Monoclinic Ca2CN2BrI from first principles

This crystal was derived from Ba2CN2BrI (Cm) by replacing Ba by Ca.

How was it computed?
Our DFT code relaxed the cell in r2SCAN, with our DFT code's soft PAW datasets, plane waves to 500 eV, Gaussian smearing of 0.02 eV. That geometry also served for the hybrid HSE06 (our DFT code). A copy was also relaxed with PBEsol (our DFT code).

Computing times, on virtual CPUs of a shared AMD EPYC server
Method | k-points | One run
r2SCAN (our DFT code) | 6×6×3 | 55 s on 1 CPU
PBEsol (our DFT code) | 6×6×3 | 28 s on 1 CPU
LAK (VASP) | 6×6×3 | not given
HSE06 (our DFT code) | 4×4×2 | 46 s on 1 CPU
DD-r2SCANH (our DFT code) | 4×4×2 | 83 s on 1 CPU
HSE06+BSE (VASP) | 6×6×3 | not given
One run is the wall time to compute the 7-atom cell from scratch, at fixed geometry with those k-points, plus any analysis of its bands, orbitals and charges, which differs between methods. One run of DD-r2SCANH (our DFT code) leaves out the run for its permittivity. The time of a method with +BSE in its name includes its semilocal bands and screening, but not the run whose gap it borrows.

Spin-orbit coupling is left out of the properties listed below, though the crystal holds I. The formation energy's elemental references include the Br2 molecule, diamond-cubic C and the I2 molecule.

What does the calculation predict?
Property | Method and value
Band gap (eV) | r2SCAN gives 4.36, HSE06 gives 4.88, PBEsol gives 3.88
Formation energy (eV/atom) | r2SCAN gives −1.545, PBEsol gives −1.388
Volume per atom (Å³) | r2SCAN gives 23.87, PBEsol gives 22.36
Mean static permittivity | r2SCAN gives 6.6, PBEsol gives 7.8
Bulk modulus (GPa) | PBEsol gives 22

In r2SCAN the valence edge is mainly I p. The hybrid DD-r2SCANH in our DFT code disagrees on the band gap, giving 6.19 eV. MN12-L in the program VASP has no result, as it failed a test of convergence. Excitons were added by the Bethe-Salpeter equation (HSE06+BSE, in VASP), on PBEsol bands moved rigidly to the gap of HSE06. The equation's k-mesh and limited bands can put its refractive index 5% off, or 10% near the absorption edge. HSE06's gap is often 1 to 3 eV too narrow in a wide-gap crystal, and about 1 eV in a thin film, which puts the excitons too low by as much, and an index up to 15% too high. In HSE06+BSE, the mean refractive index at 589 nm is 2.06.

What is known of its stability?
At 0 K, r2SCAN finds no imaginary vibration at the zone centre.

Where are the atoms?
The crystal is monoclinic (Cm). Its primitive cell in POSCAR format:
Ca2CN2BrI
1.0
4.609 -2.0362 -0.0668
4.609 2.0362 -0.0668
-0.8262 0 8.9133
C N Br I Ca
1 2 1 1 2
Direct
0.3251 0.3251 0.2033
0.4475 0.4475 0.1612
0.2029 0.2029 0.2456
0.9475 0.9475 0.5054
0.6957 0.6957 0.8547
0.0148 0.0148 0.0336
0.633 0.633 0.3796